Crystal record: TaNbS2Te2 (P3m1)

This crystal was modelled from TaMoS2Te2 (P3m1; itself made from MoS2 by substitution) by replacing Mo by Nb.

r2SCAN+D3(BJ): meta-GGA DFT (VASP), gave the structure
rev-vdW-DF2: plane-wave DFT (VASP), relaxed for itself

Computing times, on virtual CPUs of a shared Intel Xeon server
Method | k-points | One run
r2SCAN+D3(BJ) (VASP) | 14×14×3 | not given
r2SCAN+D3(BJ) (GPAW) | 14×14×3 | 2.1 min on 6 CPUs
rev-vdW-DF2 (VASP) | 14×14×3 | not given
r2SCAN+rVV10 (VASP) | 14×14×3 | not given
One run is the wall time to compute the 6-atom cell from scratch, at fixed geometry with those k-points, plus any analysis of its bands, orbitals and charges, which differs between methods.

The formation energy's elemental references include the S8 molecule. The density of states is a broadened average over interpolated bands, and can be 20% or more from the value at the Fermi level itself.

Property | Method and value
Formation energy (eV/atom) | r2SCAN+D3(BJ) gives −0.837, rev-vdW-DF2 gives −0.767
Volume per atom (Å³) | r2SCAN+D3(BJ) gives 23.29, rev-vdW-DF2 gives 23.15
Density of states at E_F (states/eV per atom) | r2SCAN+D3(BJ) gives 1.01, rev-vdW-DF2 gives 1.07

It has no band gap in r2SCAN+D3(BJ), and the states at the Fermi level are mainly Nb d and Ta d.

The crystal is trigonal, P3m1 (No. 156), with a = 3.501 Å, c = 13.163 Å. Its sites are S 1b (1/3, 2/3, 0.6300), 1a (0, 0, 0.1286); Nb 1b (1/3, 2/3, 0.2360); Te 1a (0, 0, 0.3834), 1b (1/3, 2/3, 0.8844); Ta 1a (0, 0, 0.7376).